Relaxed structures: W4Re

Films of W4Re with (0001) faces were cut to different thicknesses. Each has the bulk's composition, and bare surfaces. Indices refer to the conventional cell of the ordered crystal (R-3m). On the cubic axes of the simpler crystal in which Re and W aren't told apart, (0001) is of the type {111}. The in-plane lattice was held at the bulk's, and all atoms relaxed.

The (0001) surface of W4Re (R-3m), 4.5 Å film, relaxed in PBEsol (GPAW):
5
Lattice="4.4405 0 0 -2.2203 3.8456 0 0 0 16.6035" pbc="T T F"
W 0 2.564 6.712
W 0 0 7.465
Re 2.22 1.282 8.302
W 0 2.564 9.139
W 0 0 9.892

The (0001) surface of W4Re (R-3m), 9.1 Å film, relaxed in PBEsol (GPAW):
10
Lattice="4.4405 0 0 -2.2203 3.8456 0 0 0 21.1363" pbc="T T F"
W 0 2.564 6.739
W 0 0 7.487
Re 2.22 1.282 8.136
W 0 2.564 9.224
W 0 0 10.098
W 2.22 1.282 11.038
W 0 2.564 11.912
Re 0 0 13
W 2.22 1.282 13.65
W 0 2.564 14.397

The (0001) surface of W4Re (R-3m), 13.6 Å film, relaxed in PBEsol (GPAW):
15
Lattice="4.4405 0 0 -2.2203 3.8456 0 0 0 25.6691" pbc="T T F"
W 0 2.564 6.738
W 0 0 7.491
Re 2.22 1.282 8.168
W 0 2.564 9.233
W 0 0 10.097
W 2.22 1.282 11.018
W 0 2.564 11.935
Re 0 0 12.835
W 2.22 1.282 13.735
W 0 2.564 14.651
W 0 0 15.572
W 2.22 1.282 16.436
Re 0 2.564 17.501
W 0 0 18.178
W 2.22 1.282 18.931
